Relaxed structures: SeO2

A uniaxial stress strained SeO2 along [100]. Positive strain is tensile. The atoms and the rest of the lattice relaxed, so that the only stress is the imposed one.

SeO2 (P42/mbc), -1.2% uniaxial strain along [100], relaxed in r2SCAN+D3(BJ) (VASP):
{"group": "Pbam", "cell": {"a": 8.19, "b": 8.353, "c": 5.07}, "sites": [["O", "4g", 0.0609, 0.8308, 0], ["O", "4h", 0.1758, 0.0595, 0.5], ["O", "8i", 0.1344, 0.3606, 0.2504], ["Se", "4g", 0.1356, 0.2069, 0], ["Se", "4h", 0.2081, 0.866, 0.5]]}

SeO2 (P42/mbc), -1.2% uniaxial strain along [100], relaxed in rev-vdW-DF2 (VASP):
{"group": "Pbam", "cell": {"a": 8.2, "b": 8.365, "c": 5.127}, "sites": [["O", "4g", 0.0661, 0.8312, 0], ["O", "4h", 0.1757, 0.0642, 0.5], ["O", "8i", 0.1293, 0.365, 0.2505], ["Se", "4g", 0.1327, 0.2084, 0], ["Se", "4h", 0.21, 0.8685, 0.5]]}

SeO2 (P42/mbc), -2.4% uniaxial strain along [100], relaxed in r2SCAN+D3(BJ) (VASP):
{"group": "Pbam", "cell": {"a": 8.09, "b": 8.414, "c": 5.071}, "sites": [["O", "4g", 0.0622, 0.8342, 0], ["O", "4h", 0.1791, 0.0593, 0.5], ["O", "8i", 0.1314, 0.3586, 0.2507], ["Se", "4g", 0.1362, 0.2064, 0], ["Se", "4h", 0.209, 0.8668, 0.5]]}

SeO2 (P42/mbc), -2.4% uniaxial strain along [100], relaxed in rev-vdW-DF2 (VASP):
{"group": "Pbam", "cell": {"a": 8.101, "b": 8.427, "c": 5.128}, "sites": [["O", "4g", 0.0674, 0.8346, 0], ["O", "4h", 0.1791, 0.064, 0.5], ["O", "8i", 0.126, 0.3626, 0.2509], ["Se", "4g", 0.1332, 0.2078, 0], ["Se", "4h", 0.2109, 0.8693, 0.5]]}

SeO2 (P42/mbc), -3.6% uniaxial strain along [100], relaxed in r2SCAN+D3(BJ) (VASP):
{"group": "Pbam", "cell": {"a": 7.991, "b": 8.477, "c": 5.072}, "sites": [["O", "4g", 0.0634, 0.8376, 0], ["O", "4h", 0.1826, 0.0591, 0.5], ["O", "8i", 0.1282, 0.3565, 0.2511], ["Se", "4g", 0.1367, 0.2059, 0], ["Se", "4h", 0.21, 0.8677, 0.5]]}

SeO2 (P42/mbc), -3.6% uniaxial strain along [100], relaxed in rev-vdW-DF2 (VASP):
{"group": "Pbam", "cell": {"a": 8.001, "b": 8.492, "c": 5.129}, "sites": [["O", "4g", 0.0687, 0.838, 0], ["O", "4h", 0.1825, 0.0634, 0.5], ["O", "8i", 0.1227, 0.3602, 0.2513], ["Se", "4g", 0.1338, 0.2073, 0], ["Se", "4h", 0.2119, 0.87, 0.5]]}

SeO2 (P42/mbc), -3.6% uniaxial strain along [100], other dimensions held, relaxed in r2SCAN+D3(BJ) (VASP):
{"group": "Pbam", "cell": {"a": 7.991, "b": 8.289, "c": 5.069}, "sites": [["O", "4g", 0.0658, 0.8357, 0], ["O", "4h", 0.1776, 0.0626, 0.5], ["O", "8i", 0.1285, 0.361, 0.2507], ["Se", "4g", 0.135, 0.2066, 0], ["Se", "4h", 0.2098, 0.8673, 0.5]]}

SeO2 (P42/mbc), -3.6% uniaxial strain along [100], other dimensions held, relaxed in rev-vdW-DF2 (VASP):
{"group": "Pbam", "cell": {"a": 8.001, "b": 8.3, "c": 5.126}, "sites": [["O", "4g", 0.0704, 0.8361, 0], ["O", "4h", 0.1771, 0.0666, 0.5], ["O", "8i", 0.1241, 0.3645, 0.2509], ["Se", "4g", 0.1329, 0.2074, 0], ["Se", "4h", 0.2108, 0.869, 0.5]]}
